Relaxed structures: CdS

A uniaxial stress strained CdS along [11-20]. Positive strain is tensile. The atoms and the rest of the lattice relaxed, so that the only stress is the imposed one.

CdS (P63mc), -2% uniaxial strain along [11-20], relaxed in PBEsol (VASP):
{"group": "Cmc2_1", "cell": {"a": 4.047, "b": 7.22, "c": 6.754}, "sites": [["Cd", "4a", 0, 0.3335, 0.0015], ["S", "4a", 0, 0.3376, 0.3755]]}

CdS (P63mc), -2% uniaxial strain along [11-20], relaxed in PBE+D3(BJ) (Quantum ESPRESSO):
{"group": "Cmc2_1", "cell": {"a": 4.067, "b": 7.258, "c": 6.793}, "sites": [["Cd", "4a", 0, 0.3335, 0.0016], ["S", "4a", 0, 0.3378, 0.3754]]}

CdS (P63mc), -1% uniaxial strain along [11-20], relaxed in PBEsol (VASP):
{"group": "Cmc2_1", "cell": {"a": 4.088, "b": 7.187, "c": 6.737}, "sites": [["Cd", "4a", 0, 0.3334, 0.0009], ["S", "4a", 0, 0.3355, 0.3761]]}

CdS (P63mc), -1% uniaxial strain along [11-20], relaxed in PBE+D3(BJ) (Quantum ESPRESSO):
{"group": "Cmc2_1", "cell": {"a": 4.109, "b": 7.224, "c": 6.777}, "sites": [["Cd", "4a", 0, 0.3333, 0.001], ["S", "4a", 0, 0.3357, 0.376]]}

CdS (P63mc), +1% uniaxial strain along [11-20], relaxed in PBEsol (VASP):
{"group": "Cmc2_1", "cell": {"a": 4.171, "b": 7.118, "c": 6.704}, "sites": [["Cd", "4a", 0, 0.3333, 0.4997], ["S", "4a", 0, 0.331, 0.8773]]}

CdS (P63mc), +1% uniaxial strain along [11-20], relaxed in PBE+D3(BJ) (Quantum ESPRESSO):
{"group": "Cmc2_1", "cell": {"a": 4.192, "b": 7.153, "c": 6.744}, "sites": [["Cd", "4a", 0, 0.3335, 0.4998], ["S", "4a", 0, 0.3309, 0.8772]]}

CdS (P63mc), +2% uniaxial strain along [11-20], relaxed in PBEsol (VASP):
{"group": "Cmc2_1", "cell": {"a": 4.212, "b": 7.082, "c": 6.687}, "sites": [["Cd", "4a", 0, 0.3336, 0.4991], ["S", "4a", 0, 0.3285, 0.8779]]}

CdS (P63mc), +2% uniaxial strain along [11-20], relaxed in PBE+D3(BJ) (Quantum ESPRESSO):
{"group": "Cmc2_1", "cell": {"a": 4.233, "b": 7.115, "c": 6.727}, "sites": [["Cd", "4a", 0, 0.3335, 0.4992], ["S", "4a", 0, 0.3284, 0.8778]]}

CdS (P63mc), +2% uniaxial strain along [11-20], other dimensions held, relaxed in PBEsol (VASP):
{"group": "Cmc2_1", "cell": {"a": 4.212, "b": 7.153, "c": 6.722}, "sites": [["Cd", "4a", 0, 0.3334, 0.4991], ["S", "4a", 0, 0.3303, 0.8779]]}

CdS (P63mc), +2% uniaxial strain along [11-20], other dimensions held, relaxed in PBE+D3(BJ) (Quantum ESPRESSO):
{"group": "Cmc2_1", "cell": {"a": 4.233, "b": 7.188, "c": 6.762}, "sites": [["Cd", "4a", 0, 0.3335, 0.4992], ["S", "4a", 0, 0.3302, 0.8778]]}
